Relaxed structures: Pb3CdS4

Biaxial strain was applied to Pb3CdS4 in the (0001) plane. Positive strain is tensile. Indices refer to the conventional cell of the ordered crystal (R-3m). The atoms and the rest of the lattice relaxed, so that the only stress is the imposed one.

Pb3CdS4 (R-3m), relaxed in LDA (CP2K):
{"group": "R-3m", "cell": {"a": 4.041, "c": 39.376}, "sites": [["Cd", "3a", 0, 0, 0], ["Pb", "3b", 0, 0, 0.5], ["Pb", "6c", 0, 0, 0.2531], ["S", "6c", 0, 0, 0.1233], ["S", "6c", 0, 0, 0.3694]]}

Pb3CdS4 (R-3m), +1% biaxial strain in the (0001) plane, relaxed in PBE (VASP):
{"group": "R-3m", "cell": {"a": 4.2, "c": 40.298}, "sites": [["Cd", "3a", 0, 0, 0], ["Pb", "3b", 0, 0, 0.5], ["Pb", "6c", 0, 0, 0.2535], ["S", "6c", 0, 0, 0.1232], ["S", "6c", 0, 0, 0.3691]]}

Pb3CdS4 (R-3m), +1% biaxial strain in the (0001) plane, relaxed in LDA (CP2K):
{"group": "R-3m", "cell": {"a": 4.082, "c": 38.944}, "sites": [["Cd", "3a", 0, 0, 0], ["Pb", "3b", 0, 0, 0.5], ["Pb", "6c", 0, 0, 0.2532], ["S", "6c", 0, 0, 0.1233], ["S", "6c", 0, 0, 0.3694]]}

Pb3CdS4 (R-3m), +2% biaxial strain in the (0001) plane, relaxed in PBE (VASP):
{"group": "R-3m", "cell": {"a": 4.242, "c": 39.887}, "sites": [["Cd", "3a", 0, 0, 0], ["Pb", "3b", 0, 0, 0.5], ["Pb", "6c", 0, 0, 0.2536], ["S", "6c", 0, 0, 0.1232], ["S", "6c", 0, 0, 0.3691]]}

Pb3CdS4 (R-3m), +2% biaxial strain in the (0001) plane, relaxed in LDA (CP2K):
{"group": "R-3m", "cell": {"a": 4.122, "c": 38.509}, "sites": [["Cd", "3a", 0, 0, 0], ["Pb", "3b", 0, 0, 0.5], ["Pb", "6c", 0, 0, 0.2532], ["S", "6c", 0, 0, 0.1233], ["S", "6c", 0, 0, 0.3693]]}

Pb3CdS4 (R-3m), +3% biaxial strain in the (0001) plane, relaxed in PBE (VASP):
{"group": "R-3m", "cell": {"a": 4.283, "c": 39.474}, "sites": [["Cd", "3a", 0, 0, 0], ["Pb", "3b", 0, 0, 0.5], ["Pb", "6c", 0, 0, 0.2536], ["S", "6c", 0, 0, 0.1231], ["S", "6c", 0, 0, 0.3691]]}

Pb3CdS4 (R-3m), +3% biaxial strain in the (0001) plane, relaxed in LDA (CP2K):
{"group": "R-3m", "cell": {"a": 4.163, "c": 38.069}, "sites": [["Cd", "3a", 0, 0, 0], ["Pb", "3b", 0, 0, 0.5], ["Pb", "6c", 0, 0, 0.2532], ["S", "6c", 0, 0, 0.1232], ["S", "6c", 0, 0, 0.3693]]}

Pb3CdS4 (R-3m), +3% biaxial strain in the (0001) plane, other dimensions held, relaxed in PBE (VASP):
{"group": "R-3m", "cell": {"a": 4.283, "c": 40.705}, "sites": [["Cd", "3a", 0, 0, 0], ["Pb", "3b", 0, 0, 0.5], ["Pb", "6c", 0, 0, 0.2535], ["S", "6c", 0, 0, 0.1232], ["S", "6c", 0, 0, 0.3692]]}

Pb3CdS4 (R-3m), +3% biaxial strain in the (0001) plane, other dimensions held, relaxed in LDA (CP2K):
{"group": "R-3m", "cell": {"a": 4.163, "c": 39.377}, "sites": [["Cd", "3a", 0, 0, 0], ["Pb", "3b", 0, 0, 0.5], ["Pb", "6c", 0, 0, 0.2532], ["S", "6c", 0, 0, 0.1233], ["S", "6c", 0, 0, 0.3694]]}
